Triclinic Zn4In4Ga3Ge from first principles

Zn4In4Ga3Ge was derived from ZnInGa (C2/m) by replacing 25% of the Ga by Ge in an ordered pattern.

How was it computed?
Structure relaxed by PBEsol in a DFT program. Relaxed separately: the hybrid HSE06 and the machine-learned potential SevenNet-l3i5.

Computing times, on virtual CPUs of a shared Intel Xeon server
Method | k-points | One run
PBEsol | 8×7×6 | 5.7 min on 2 CPUs
r2SCAN | 8×7×6 | 4.5 min on 2 CPUs
HSE06 | 8×7×6 | 11 min on 16 CPUs
SevenNet-l3i5 | n/a | under 1 s on 1 CPU
One run is the wall time to compute the 12-atom cell from scratch, at fixed geometry with those k-points, plus any analysis of its bands, orbitals and charges, which differs between methods.

HSE06 tends to make a metal's bands too wide and its moments too large, so a GGA is often nearer to measurement. The density of states is a broadened average over interpolated bands, and can be 20% or more from the value at the Fermi level itself. The k-mesh alone changes the proportions of a cell here by 3.0%, so axial ratios and single lattice constants are uncertain by about that much.

Where are the atoms?
The crystal is triclinic, P1 (No. 1), with a = 5.247 Å, b = 6.345 Å, c = 7.740 Å, α = 107.8°, β = 106.6°, γ = 91.6°. Its sites are Zn (0.127, 0.184, 0.021), (0.619, 0.183, 0.519), (0.877, 0.815, 0.981), (0.370, 0.814, 0.480); Ge (0.968, 0.556, 0.196); Ga (0.465, 0.562, 0.700), (0.036, 0.439, 0.797), (0.541, 0.440, 0.302); In (0.549, 0.166, 0.871), (0.047, 0.164, 0.373), (0.453, 0.840, 0.130), (0.947, 0.837, 0.630).

What does the calculation predict?
Method | Formation energy (eV/atom) | Volume per atom (Å³) | Bulk modulus (GPa) | Density of states within 0.4 eV of E_F (states/eV per atom)
PBEsol | 0.051 | 19.44 | n/a | 0.35
HSE06 | 0.074 | 20.44 | n/a | 0.31
SevenNet-l3i5 | 0.038 | 20.75 | 44 | n/a

It has no band gap in PBEsol. It has none in HSE06 either.

What is known of its stability?
At 0 K, SevenNet-l3i5 finds no imaginary vibration in a supercell of 48 atoms. In PBEsol it is unstable against its elements.